Relaxed structures: CrGe

Films of CrGe with (10-10) faces were cut to different thicknesses. Each has the bulk's composition, and bare surfaces. The in-plane lattice was held at the bulk's, and all atoms relaxed.

CrGe (P6/mmm), relaxed in r2SCAN:
{"group": "P6/mmm", "cell": {"a": 4.982, "c": 4.145}, "sites": [["Cr", "3f", 0, 0.5, 0], ["Ge", "1a", 0, 0, 0], ["Ge", "2d", "1/3", "2/3", 0.5]]}

CrGe (P6/mmm), relaxed in PBEsol:
{"group": "P6/mmm", "cell": {"a": 4.964, "c": 4.117}, "sites": [["Cr", "3f", 0, 0.5, 0], ["Ge", "1a", 0, 0, 0], ["Ge", "2d", "1/3", "2/3", 0.5]]}

The (10-10) surface of CrGe (P6/mmm), 5.7 Å film, spin-polarized, relaxed in r2SCAN (doubtful):
8
Lattice="4.1447 0 0 0 4.9825 0 0 0 17.2985" pbc="T T F"
Cr 0 0 6.366
Ge 0 2.491 6.49
Ge 2.072 0 7.842
Cr 0 1.246 8.649
Cr 0 3.737 8.649
Ge 2.072 2.491 9.456
Ge 0 0 10.809
Cr 0 2.491 10.933

The (10-10) surface of CrGe (P6/mmm), 5.7 Å film, spin-polarized, relaxed in PBEsol (doubtful):
8
Lattice="4.1165 0 0 0 4.9637 0 0 0 17.2985" pbc="T T F"
Ge 0 2.482 6.504
Cr 0 0 6.568
Ge 2.058 0 7.895
Cr 0 1.241 8.649
Cr 0 3.723 8.649
Ge 2.058 2.482 9.403
Cr 0 2.482 10.731
Ge 0 0 10.795

The (10-10) surface of CrGe (P6/mmm), 10.0 Å film, relaxed in r2SCAN:
14
Lattice="4.1447 0 0 0 4.9825 0 0 0 21.5969" pbc="T T F"
Ge 0 2.491 6.447
Cr 0 0 6.677
Ge 2.072 0 7.842
Cr 0 1.228 8.621
Cr 0 3.754 8.621
Ge 2.072 2.491 9.369
Ge 0 0 10.798
Cr 0 2.491 10.798
Ge 2.072 2.491 12.228
Cr 0 1.228 12.976
Cr 0 3.754 12.976
Ge 2.072 0 13.755
Cr 0 0 14.92
Ge 0 2.491 15.15

The (10-10) surface of CrGe (P6/mmm), 10.0 Å film, relaxed in PBEsol:
14
Lattice="4.1165 0 0 0 4.9637 0 0 0 21.5969" pbc="T T F"
Ge 0 2.482 6.468
Cr 0 0 6.693
Ge 2.058 0 7.882
Cr 0 1.227 8.628
Cr 0 3.736 8.628
Ge 2.058 2.482 9.373
Ge 0 0 10.798
Cr 0 2.482 10.798
Ge 2.058 2.482 12.224
Cr 0 1.227 12.969
Cr 0 3.736 12.969
Ge 2.058 0 13.715
Cr 0 0 14.904
Ge 0 2.482 15.129

The (10-10) surface of CrGe (P6/mmm), 14.3 Å film, relaxed in r2SCAN:
20
Lattice="4.1447 0 0 0 4.9825 0 0 0 25.8954" pbc="T T F"
Ge 0 2.491 6.436
Cr 0 0 6.673
Ge 2.072 0 7.832
Cr 0 1.228 8.612
Cr 0 3.755 8.612
Ge 2.072 2.491 9.349
Ge 0 0 10.779
Cr 0 2.491 10.812
Ge 2.072 2.491 12.216
Cr 0 1.246 12.948
Cr 0 3.737 12.948
Ge 2.072 0 13.679
Cr 0 0 15.083
Ge 0 2.491 15.116
Ge 2.072 0 16.546
Cr 0 1.263 17.284
Cr 0 3.719 17.284
Ge 2.072 2.491 18.064
Cr 0 2.491 19.223
Ge 0 0 19.46

The (10-10) surface of CrGe (P6/mmm), 14.3 Å film, relaxed in PBEsol:
20
Lattice="4.1165 0 0 0 4.9637 0 0 0 25.8954" pbc="T T F"
Ge 0 2.482 6.465
Cr 0 0 6.698
Ge 2.058 0 7.889
Cr 0 1.23 8.628
Cr 0 3.734 8.628
Ge 2.058 2.482 9.368
Ge 0 0 10.789
Cr 0 2.482 10.818
Ge 2.058 2.482 12.229
Cr 0 1.241 12.948
Cr 0 3.723 12.948
Ge 2.058 0 13.666
Cr 0 0 15.077
Ge 0 2.482 15.106
Ge 2.058 0 16.528
Cr 0 1.252 17.267
Cr 0 3.712 17.267
Ge 2.058 2.482 18.006
Cr 0 2.482 19.197
Ge 0 0 19.43

The (10-10) surface of CrGe (P6/mmm), 18.6 Å film, relaxed in r2SCAN:
26
Lattice="4.1447 0 0 0 4.9825 0 0 0 30.1938" pbc="T T F"
Ge 0 2.491 6.426
Cr 0 0 6.664
Ge 2.072 0 7.824
Cr 0 1.229 8.603
Cr 0 3.754 8.603
Ge 2.072 2.491 9.341
Ge 0 0 10.769
Cr 0 2.491 10.805
Ge 2.072 2.491 12.21
Cr 0 1.252 12.937
Cr 0 3.731 12.937
Ge 2.072 0 13.656
Cr 0 0 15.097
Ge 0 2.491 15.097
Ge 2.072 0 16.538
Cr 0 1.252 17.257
Cr 0 3.731 17.257
Ge 2.072 2.491 17.984
Ge 0 0 19.424
Cr 0 2.491 19.389
Ge 2.072 2.491 20.853
Cr 0 1.229 21.591
Cr 0 3.754 21.591
Ge 2.072 0 22.37
Cr 0 0 23.53
Ge 0 2.491 23.768

The (10-10) surface of CrGe (P6/mmm), 18.6 Å film, relaxed in PBEsol:
26
Lattice="4.1165 0 0 0 4.9637 0 0 0 30.1938" pbc="T T F"
Ge 0 2.482 6.465
Cr 0 0 6.696
Ge 2.058 0 7.887
Cr 0 1.23 8.627
Cr 0 3.734 8.627
Ge 2.058 2.482 9.367
Ge 0 0 10.789
Cr 0 2.482 10.815
Ge 2.058 2.482 12.226
Cr 0 1.246 12.947
Cr 0 3.718 12.947
Ge 2.058 0 13.659
Cr 0 0 15.097
Ge 0 2.482 15.097
Ge 2.058 0 16.535
Cr 0 1.246 17.247
Cr 0 3.718 17.247
Ge 2.058 2.482 17.968
Ge 0 0 19.404
Cr 0 2.482 19.379
Ge 2.058 2.482 20.826
Cr 0 1.23 21.567
Cr 0 3.734 21.567
Ge 2.058 0 22.307
Cr 0 0 23.498
Ge 0 2.482 23.729
